Relaxed structures: MgZn2O3

One point defect at a time was put into MgZn2O3: O vacancy (site 1 of 4); O vacancy (site 4 of 4); Mg vacancy (site 1 of 2). The perfect cell has 24 atoms. Its lattice was held, and the atoms relaxed.

A neutral O vacancy (site 1 of 4) in MgZn2O3 (R3), 24-atom cell, relaxed in r2SCAN (VASP):
23
Lattice="-5.6324 0 0 -2.8162 4.8778 0 -2.8162 1.6259 -10.3496" pbc="T T T"
Zn -7.609 3.436 -10.326
Zn -10.117 4.872 -10.326
Zn -7.62 6.326 -10.326
O -2.816 1.626 -9.811
O -5.632 3.252 -9.781
Zn -2.816 1.626 -7.82
Mg -5.632 3.252 -7.795
Mg -8.449 4.878 -7.69
O -4.699 1.627 -7.18
O -7.507 3.256 -7.18
O -4.691 4.873 -7.18
Zn -4.672 1.617 -5.172
Zn -7.528 3.238 -5.172
Zn -4.697 4.901 -5.172
O -5.632 3.252 -4.6
O -2.816 1.626 -4.506
O -8.449 4.878 -4.537
Zn -5.632 3.252 -2.6
Mg -2.816 1.626 -2.504
Mg -8.449 4.878 -2.523
O -4.7 1.632 -1.967
O -7.501 3.254 -1.967
O -4.696 4.869 -1.967

A neutral O vacancy (site 1 of 4) in MgZn2O3 (R3), 24-atom cell, relaxed in PBEsol (GPAW):
23
Lattice="-5.6307 0 0 -2.8154 4.8763 0 -2.8154 1.6254 -10.3468" pbc="T T T"
Zn -7.609 3.434 -10.319
Zn -10.114 4.872 -10.319
Zn -7.616 6.323 -10.319
O -2.815 1.625 -9.807
O -5.631 3.251 -9.794
Zn -2.815 1.625 -7.819
Mg -5.631 3.251 -7.796
Mg -8.446 4.876 -7.7
O -4.687 1.627 -7.174
O -7.509 3.245 -7.174
O -4.696 4.88 -7.174
Zn -4.669 1.618 -5.175
Zn -7.526 3.234 -5.175
Zn -4.698 4.9 -5.175
O -5.631 3.251 -4.6
O -2.815 1.625 -4.506
O -8.446 4.876 -4.548
Zn -5.631 3.251 -2.605
Mg -2.815 1.625 -2.492
Mg -8.446 4.876 -2.525
O -4.707 1.642 -1.956
O -7.486 3.255 -1.956
O -4.699 4.855 -1.956

A neutral O vacancy (site 4 of 4) in MgZn2O3 (R3), 24-atom cell, relaxed in r2SCAN (VASP):
23
Lattice="-5.6324 0 0 -2.8162 4.8778 0 -2.8162 1.6259 -10.3496" pbc="T T T"
O -5.632 3.252 -9.771
O -2.816 1.626 -9.731
O -8.449 4.878 -9.64
Mg -5.632 3.252 -7.787
Zn -2.816 1.626 -7.698
Mg -8.449 4.878 -7.641
O -4.711 1.658 -7.102
O -7.473 3.251 -7.102
O -4.713 4.847 -7.102
Zn -4.761 1.773 -5.108
Zn -7.349 3.236 -5.108
Zn -4.788 4.746 -5.108
O -2.816 1.626 -4.555
O -8.449 4.878 -4.591
Zn -5.632 3.252 -2.835
Mg -2.816 1.626 -2.566
Mg -8.449 4.878 -2.599
O -4.716 1.651 -2.025
O -7.477 3.258 -2.025
O -4.705 4.846 -2.025
Zn -4.72 1.656 -0.024
Zn -7.47 3.26 -0.024
Zn -4.707 4.84 -0.024

A neutral O vacancy (site 4 of 4) in MgZn2O3 (R3), 24-atom cell, relaxed in PBEsol (GPAW):
23
Lattice="-5.6307 0 0 -2.8154 4.8763 0 -2.8154 1.6254 -10.3468" pbc="T T T"
O -5.631 3.251 -9.795
O -2.815 1.625 -9.724
O -8.446 4.876 -9.634
Mg -5.631 3.251 -7.797
Zn -2.815 1.625 -7.692
Mg -8.446 4.876 -7.62
O -4.698 1.664 -7.089
O -7.471 3.237 -7.089
O -4.723 4.852 -7.089
Zn -4.755 1.776 -5.101
Zn -7.346 3.229 -5.101
Zn -4.792 4.747 -5.101
O -8.446 4.876 -4.612
O -2.815 1.625 -4.549
Zn -5.631 3.251 -2.851
Mg -8.446 4.876 -2.609
Mg -2.815 1.625 -2.549
O -4.727 1.662 -2.023
O -7.459 3.262 -2.023
O -4.707 4.828 -2.023
Zn -4.727 1.658 -0.029
Zn -7.462 3.265 -0.029
Zn -4.703 4.83 -0.029

A neutral Mg vacancy (site 1 of 2) in MgZn2O3 (R3), 24-atom cell, spin-polarized, relaxed in r2SCAN (VASP):
23
Lattice="-5.6324 0 0 -2.8162 4.8778 0 -2.8162 1.6259 -10.3496" pbc="T T T"
Zn -7.526 3.271 -10.342
Zn -10.302 4.882 -10.342
Zn -7.519 6.481 -10.342
O -8.449 4.878 -9.873
O -2.816 1.626 -9.752
O -5.632 3.252 -9.786
Zn -2.816 1.626 -7.764
Mg -5.632 3.252 -7.825
O -4.578 1.81 -7.095
O -7.408 3.06 -7.095
O -4.911 4.886 -7.095
Zn -4.688 1.606 -5.195
Zn -7.53 3.257 -5.195
Zn -4.679 4.893 -5.195
O -2.816 1.626 -4.503
O -5.632 3.252 -4.541
O -8.449 4.878 -4.536
Zn -5.632 3.252 -2.561
Mg -8.449 4.878 -2.564
Mg -2.816 1.626 -2.538
O -4.693 1.611 -1.981
O -7.524 3.259 -1.981
O -4.681 4.886 -1.981
